Relaxed structures: Y2ScPt6Pd3

Biaxial strain was applied to Y2ScPt6Pd3 in the (010) plane. Positive strain is tensile. Indices refer to the conventional cell of the ordered crystal (C2/m). On the tetragonal axes of the simpler crystal in which Sc and Y aren't told apart, (010) is of the type {110}. The atoms and the rest of the lattice relaxed, so that the only stress is the imposed one.

Y2ScPt6Pd3 (C2/m), relaxed in SOGGA11 (VASP):
{"group": "C2/m", "cell": {"a": 10.007, "b": 5.726, "c": 7.04, "beta": 90.73}, "sites": [["Pd", "2b", 0, 0.5, 0], ["Pd", "4i", 0.1643, 0, 0.3275], ["Pt", "4e", 0.25, 0.25, 0], ["Pt", "8j", 0.0823, 0.2462, 0.6731], ["Sc", "2a", 0, 0, 0], ["Y", "4i", 0.1661, 0.5, 0.3369]]}

Y2ScPt6Pd3 (C2/m), relaxed in HISS (our DFT code):
{"group": "C2/m", "cell": {"a": 10.049, "b": 5.657, "c": 7.01, "beta": 92.0}, "sites": [["Pd", "2b", 0, 0.5, 0], ["Pd", "4i", 0.1645, 0, 0.3281], ["Pt", "4e", 0.25, 0.25, 0], ["Pt", "8j", 0.0822, 0.2464, 0.6728], ["Sc", "2a", 0, 0, 0], ["Y", "4i", 0.1663, 0.5, 0.3358]]}

Y2ScPt6Pd3 (C2/m), relaxed in optB88-vdW (CP2K):
{"group": "C2/m", "cell": {"a": 10.073, "b": 5.751, "c": 7.072, "beta": 90.88}, "sites": [["Pd", "2b", 0, 0.5, 0], ["Pd", "4i", 0.1644, 0, 0.3275], ["Pt", "4e", 0.25, 0.25, 0], ["Pt", "8j", 0.0821, 0.246, 0.6735], ["Sc", "2a", 0, 0, 0], ["Y", "4i", 0.1663, 0.5, 0.3374]]}

Y2ScPt6Pd3 (C2/m), -1.5% biaxial strain in the (010) plane, relaxed in r2SCAN (our DFT code):
{"group": "C2/m", "cell": {"a": 9.854, "b": 5.788, "c": 6.918, "beta": 90.94}, "sites": [["Pd", "2b", 0, 0.5, 0], ["Pd", "4i", 0.1653, 0, 0.3274], ["Pt", "4e", 0.25, 0.25, 0], ["Pt", "8j", 0.0816, 0.2451, 0.6728], ["Sc", "2a", 0, 0, 0], ["Y", "4i", 0.1663, 0.5, 0.3368]]}

Y2ScPt6Pd3 (C2/m), -1.5% biaxial strain in the (010) plane, relaxed in PBEsol (our DFT code):
{"group": "C2/m", "cell": {"a": 9.764, "b": 5.741, "c": 6.861, "beta": 90.8}, "sites": [["Pd", "2b", 0, 0.5, 0], ["Pd", "4i", 0.1654, 0, 0.3279], ["Pt", "4e", 0.25, 0.25, 0], ["Pt", "8j", 0.0817, 0.2456, 0.6723], ["Sc", "2a", 0, 0, 0], ["Y", "4i", 0.1664, 0.5, 0.3366]]}

Y2ScPt6Pd3 (C2/m), -1.5% biaxial strain in the (010) plane, relaxed in SOGGA11 (VASP):
{"group": "C2/m", "cell": {"a": 9.857, "b": 5.805, "c": 6.934, "beta": 90.73}, "sites": [["Pd", "2b", 0, 0.5, 0], ["Pd", "4i", 0.1653, 0, 0.3276], ["Pt", "4e", 0.25, 0.25, 0], ["Pt", "8j", 0.0819, 0.2453, 0.6722], ["Sc", "2a", 0, 0, 0], ["Y", "4i", 0.1661, 0.5, 0.3366]]}

Y2ScPt6Pd3 (C2/m), -1.5% biaxial strain in the (010) plane, relaxed in HSE06 (our DFT code):
{"group": "C2/m", "cell": {"a": 9.895, "b": 5.745, "c": 6.914, "beta": 91.74}, "sites": [["Pd", "2b", 0, 0.5, 0], ["Pd", "4i", 0.1652, 0, 0.3278], ["Pt", "4e", 0.25, 0.25, 0], ["Pt", "8j", 0.0817, 0.2455, 0.6723], ["Sc", "2a", 0, 0, 0], ["Y", "4i", 0.1664, 0.5, 0.3361]]}

Y2ScPt6Pd3 (C2/m), -0.75% biaxial strain in the (010) plane, relaxed in r2SCAN (our DFT code):
{"group": "C2/m", "cell": {"a": 9.929, "b": 5.746, "c": 6.971, "beta": 90.94}, "sites": [["Pd", "2b", 0, 0.5, 0], ["Pd", "4i", 0.1649, 0, 0.3275], ["Pt", "4e", 0.25, 0.25, 0], ["Pt", "8j", 0.0818, 0.2456, 0.6731], ["Sc", "2a", 0, 0, 0], ["Y", "4i", 0.1663, 0.5, 0.3369]]}

Y2ScPt6Pd3 (C2/m), -0.75% biaxial strain in the (010) plane, relaxed in PBEsol (our DFT code):
{"group": "C2/m", "cell": {"a": 9.838, "b": 5.702, "c": 6.914, "beta": 90.8}, "sites": [["Pd", "2b", 0, 0.5, 0], ["Pd", "4i", 0.1651, 0, 0.328], ["Pt", "4e", 0.25, 0.25, 0], ["Pt", "8j", 0.0818, 0.2461, 0.6726], ["Sc", "2a", 0, 0, 0], ["Y", "4i", 0.1665, 0.5, 0.3366]]}

Y2ScPt6Pd3 (C2/m), -0.75% biaxial strain in the (010) plane, relaxed in SOGGA11 (VASP):
{"group": "C2/m", "cell": {"a": 9.932, "b": 5.763, "c": 6.987, "beta": 90.73}, "sites": [["Pd", "2b", 0, 0.5, 0], ["Pd", "4i", 0.1648, 0, 0.3276], ["Pt", "4e", 0.25, 0.25, 0], ["Pt", "8j", 0.0821, 0.2458, 0.6726], ["Sc", "2a", 0, 0, 0], ["Y", "4i", 0.1661, 0.5, 0.3367]]}

Y2ScPt6Pd3 (C2/m), -0.75% biaxial strain in the (010) plane, relaxed in HSE06 (our DFT code):
{"group": "C2/m", "cell": {"a": 9.97, "b": 5.707, "c": 6.966, "beta": 91.74}, "sites": [["Pd", "2b", 0, 0.5, 0], ["Pd", "4i", 0.1648, 0, 0.3279], ["Pt", "4e", 0.25, 0.25, 0], ["Pt", "8j", 0.0819, 0.246, 0.6726], ["Sc", "2a", 0, 0, 0], ["Y", "4i", 0.1664, 0.5, 0.3361]]}

Y2ScPt6Pd3 (C2/m), +0.75% biaxial strain in the (010) plane, relaxed in r2SCAN (our DFT code):
{"group": "C2/m", "cell": {"a": 10.079, "b": 5.674, "c": 7.076, "beta": 90.94}, "sites": [["Pd", "2b", 0, 0.5, 0], ["Pd", "4i", 0.1641, 0, 0.3277], ["Pt", "4e", 0.25, 0.25, 0], ["Pt", "8j", 0.0823, 0.2463, 0.6739], ["Sc", "2a", 0, 0, 0], ["Y", "4i", 0.1662, 0.5, 0.3371]]}

Y2ScPt6Pd3 (C2/m), +0.75% biaxial strain in the (010) plane, relaxed in PBEsol (our DFT code):
{"group": "C2/m", "cell": {"a": 9.987, "b": 5.633, "c": 7.018, "beta": 90.8}, "sites": [["Pd", "2b", 0, 0.5, 0], ["Pd", "4i", 0.1644, 0, 0.3281], ["Pt", "4e", 0.25, 0.25, 0], ["Pt", "8j", 0.0822, 0.2467, 0.6732], ["Sc", "2a", 0, 0, 0], ["Y", "4i", 0.1664, 0.5, 0.3368]]}

Y2ScPt6Pd3 (C2/m), +0.75% biaxial strain in the (010) plane, relaxed in SOGGA11 (VASP):
{"group": "C2/m", "cell": {"a": 10.082, "b": 5.692, "c": 7.093, "beta": 90.73}, "sites": [["Pd", "2b", 0, 0.5, 0], ["Pd", "4i", 0.1638, 0, 0.3275], ["Pt", "4e", 0.25, 0.25, 0], ["Pt", "8j", 0.0826, 0.2465, 0.6737], ["Sc", "2a", 0, 0, 0], ["Y", "4i", 0.166, 0.5, 0.3372]]}

Y2ScPt6Pd3 (C2/m), +0.75% biaxial strain in the (010) plane, relaxed in HSE06 (our DFT code):
{"group": "C2/m", "cell": {"a": 10.121, "b": 5.644, "c": 7.072, "beta": 91.74}, "sites": [["Pd", "2b", 0, 0.5, 0], ["Pd", "4i", 0.1641, 0, 0.328], ["Pt", "4e", 0.25, 0.25, 0], ["Pt", "8j", 0.0824, 0.2467, 0.6733], ["Sc", "2a", 0, 0, 0], ["Y", "4i", 0.1662, 0.5, 0.3362]]}

Y2ScPt6Pd3 (C2/m), +1.5% biaxial strain in the (010) plane, relaxed in r2SCAN (our DFT code):
{"group": "C2/m", "cell": {"a": 10.154, "b": 5.643, "c": 7.129, "beta": 90.94}, "sites": [["Pd", "2b", 0, 0.5, 0], ["Pd", "4i", 0.1637, 0, 0.3277], ["Pt", "4e", 0.25, 0.25, 0], ["Pt", "8j", 0.0826, 0.2466, 0.6745], ["Sc", "2a", 0, 0, 0], ["Y", "4i", 0.166, 0.5, 0.3372]]}

Y2ScPt6Pd3 (C2/m), +1.5% biaxial strain in the (010) plane, relaxed in PBEsol (our DFT code):
{"group": "C2/m", "cell": {"a": 10.062, "b": 5.603, "c": 7.07, "beta": 90.8}, "sites": [["Pd", "2b", 0, 0.5, 0], ["Pd", "4i", 0.1641, 0, 0.3281], ["Pt", "4e", 0.25, 0.25, 0], ["Pt", "8j", 0.0824, 0.247, 0.6736], ["Sc", "2a", 0, 0, 0], ["Y", "4i", 0.1663, 0.5, 0.3369]]}

Y2ScPt6Pd3 (C2/m), +1.5% biaxial strain in the (010) plane, relaxed in SOGGA11 (VASP):
{"group": "C2/m", "cell": {"a": 10.157, "b": 5.662, "c": 7.145, "beta": 90.73}, "sites": [["Pd", "2b", 0, 0.5, 0], ["Pd", "4i", 0.1633, 0, 0.3274], ["Pt", "4e", 0.25, 0.25, 0], ["Pt", "8j", 0.083, 0.2467, 0.6744], ["Sc", "2a", 0, 0, 0], ["Y", "4i", 0.1657, 0.5, 0.3375]]}

Y2ScPt6Pd3 (C2/m), +1.5% biaxial strain in the (010) plane, relaxed in r2SCAN+SOC (our DFT code):
{"group": "C2/m", "cell": {"a": 10.157, "b": 5.634, "c": 7.125, "beta": 91.08}, "sites": [["Pd", "2b", 0, 0.5, 0], ["Pd", "4i", 0.1636, 0, 0.3277], ["Pt", "4e", 0.25, 0.25, 0], ["Pt", "8j", 0.0827, 0.2465, 0.6747], ["Sc", "2a", 0, 0, 0], ["Y", "4i", 0.1659, 0.5, 0.3375]]}

Y2ScPt6Pd3 (C2/m), +1.5% biaxial strain in the (010) plane, relaxed in HSE06 (our DFT code):
{"group": "C2/m", "cell": {"a": 10.196, "b": 5.616, "c": 7.124, "beta": 91.74}, "sites": [["Pd", "2b", 0, 0.5, 0], ["Pd", "4i", 0.1637, 0, 0.328], ["Pt", "4e", 0.25, 0.25, 0], ["Pt", "8j", 0.0827, 0.2469, 0.6738], ["Sc", "2a", 0, 0, 0], ["Y", "4i", 0.1661, 0.5, 0.3363]]}

Y2ScPt6Pd3 (C2/m), +1.5% biaxial strain in the (010) plane, relaxed in HISS (our DFT code):
{"group": "C2/m", "cell": {"a": 10.2, "b": 5.602, "c": 7.116, "beta": 92.0}, "sites": [["Pd", "2b", 0, 0.5, 0], ["Pd", "4i", 0.1638, 0, 0.3282], ["Pt", "4e", 0.25, 0.25, 0], ["Pt", "8j", 0.0827, 0.247, 0.6736], ["Sc", "2a", 0, 0, 0], ["Y", "4i", 0.166, 0.5, 0.336]]}

Y2ScPt6Pd3 (C2/m), +1.5% biaxial strain in the (010) plane, relaxed in optB88-vdW (CP2K):
{"group": "C2/m", "cell": {"a": 10.224, "b": 5.686, "c": 7.178, "beta": 90.88}, "sites": [["Pd", "2b", 0, 0.5, 0], ["Pd", "4i", 0.1636, 0, 0.3276], ["Pt", "4e", 0.25, 0.25, 0], ["Pt", "8j", 0.0827, 0.2467, 0.6744], ["Sc", "2a", 0, 0, 0], ["Y", "4i", 0.166, 0.5, 0.3376]]}

Y2ScPt6Pd3 (C2/m), +1.5% biaxial strain in the (010) plane, other dimensions held, relaxed in r2SCAN (our DFT code):
{"group": "C2/m", "cell": {"a": 10.154, "b": 5.708, "c": 7.129, "beta": 90.94}, "sites": [["Pd", "2b", 0, 0.5, 0], ["Pd", "4i", 0.1638, 0, 0.3274], ["Pt", "4e", 0.25, 0.25, 0], ["Pt", "8j", 0.0825, 0.2461, 0.6745], ["Sc", "2a", 0, 0, 0], ["Y", "4i", 0.1659, 0.5, 0.3373]]}

Y2ScPt6Pd3 (C2/m), +1.5% biaxial strain in the (010) plane, other dimensions held, relaxed in PBEsol (our DFT code):
{"group": "C2/m", "cell": {"a": 10.062, "b": 5.665, "c": 7.07, "beta": 90.8}, "sites": [["Pd", "2b", 0, 0.5, 0], ["Pd", "4i", 0.1642, 0, 0.3278], ["Pt", "4e", 0.25, 0.25, 0], ["Pt", "8j", 0.0823, 0.2465, 0.6737], ["Sc", "2a", 0, 0, 0], ["Y", "4i", 0.1663, 0.5, 0.337]]}

Y2ScPt6Pd3 (C2/m), +1.5% biaxial strain in the (010) plane, other dimensions held, relaxed in SOGGA11 (VASP):
{"group": "C2/m", "cell": {"a": 10.157, "b": 5.726, "c": 7.145, "beta": 90.73}, "sites": [["Pd", "2b", 0, 0.5, 0], ["Pd", "4i", 0.1634, 0, 0.3271], ["Pt", "4e", 0.25, 0.25, 0], ["Pt", "8j", 0.0829, 0.2461, 0.6745], ["Sc", "2a", 0, 0, 0], ["Y", "4i", 0.1656, 0.5, 0.3376]]}

Y2ScPt6Pd3 (C2/m), +1.5% biaxial strain in the (010) plane, other dimensions held, relaxed in HSE06 (our DFT code):
{"group": "C2/m", "cell": {"a": 10.196, "b": 5.674, "c": 7.124, "beta": 91.74}, "sites": [["Pd", "2b", 0, 0.5, 0], ["Pd", "4i", 0.1638, 0, 0.3278], ["Pt", "4e", 0.25, 0.25, 0], ["Pt", "8j", 0.0825, 0.2465, 0.6738], ["Sc", "2a", 0, 0, 0], ["Y", "4i", 0.166, 0.5, 0.3364]]}
